Tetragonal ZrAgZn2 from first principles

ZrAgZn2 was derived from ZrAgIn2 (P4/mmm) by replacing In by Zn.

We optimised the atoms and lattice with plane-wave r2SCAN in our DFT code, keeping the symmetry. For comparison we relaxed it with PBEsol (our DFT code).

Computing times, on virtual CPUs of a shared AMD EPYC server
Method | k-points | One run
r2SCAN (our DFT code) | 9×9×9 | 27 s on 1 CPU
PBEsol (our DFT code) | 9×9×9 | 19 s on 1 CPU
TM (VASP) | 9×9×9 | not given
LAK (VASP) | 9×9×9 | not given
HSE06 (our DFT code) | 7×7×7 | 41 s on 2 CPUs
One run is the wall time to compute the 4-atom cell from scratch, at fixed geometry with those k-points, plus any analysis of its bands, orbitals and charges, which differs between methods.

A machine-learned potential finds that this structure, once disturbed, distorts and gains at least 41 meV per atom. The plasma energy is the unscreened one, from the bands' slopes on the Fermi surface, which was sampled on a fine grid of its own, and not on the k-mesh. It is not the plasmon's energy, which is shifted by transitions between bands. Among metals that have been measured, Drude fits to optical data mostly come within 10% of such values for simple and noble metals. They are up to about 40% lower for transition metals and their compounds, and lower still for strongly correlated ones. The mean over directions is a root mean square. The product ρλ of resistivity and mean free path follows from the Fermi surface alone, which was sampled on a fine grid of its own, and not on the k-mesh. It assumes one mean free path λ for all electrons, and gives neither ρ nor λ by itself. The smaller it is, the less resistivity a thin film's or wire's surfaces add. As a guide to real films it is rough: among metals that have been measured, fits to resistivity against thickness match it for some, and are larger for most, at times tenfold. The mean over directions is a harmonic one, and can be far from the value in any one direction: here the values in the basal plane and along c differ by a factor of up to 1.9.

The crystal is tetragonal (P4/mmm). Its primitive cell in fractional coordinates:
a, b, c = 4.38, 4.38, 3.629 Å; α, β, γ = 90°, 90°, 90°
Zr 0 0 0
Ag 0.5 0.5 0
Zn 0 0.5 0.5
Zn 0.5 0 0.5

At 0 K, PBEsol finds no imaginary vibration at the zone centre.

Method | Formation energy (eV/atom) | Volume per atom (Å³) | Drude plasma energy (mean over directions), in eV | Resistivity times mean free path, ρλ (mean over directions), in 10⁻¹⁶ Ω m²
r2SCAN | −0.103 | 17.40 | 4.47 | 11.9
PBEsol | −0.109 | 16.95 | 4.55 | 10.8

It has no band gap in r2SCAN. It has none in HSE06 either. Local-orbital PBEsol in the program SIESTA has no result, as it relaxes the crystal to another structure. The machine-learned potential MACE-MPA-0 has no result, as it relaxes the crystal to another structure.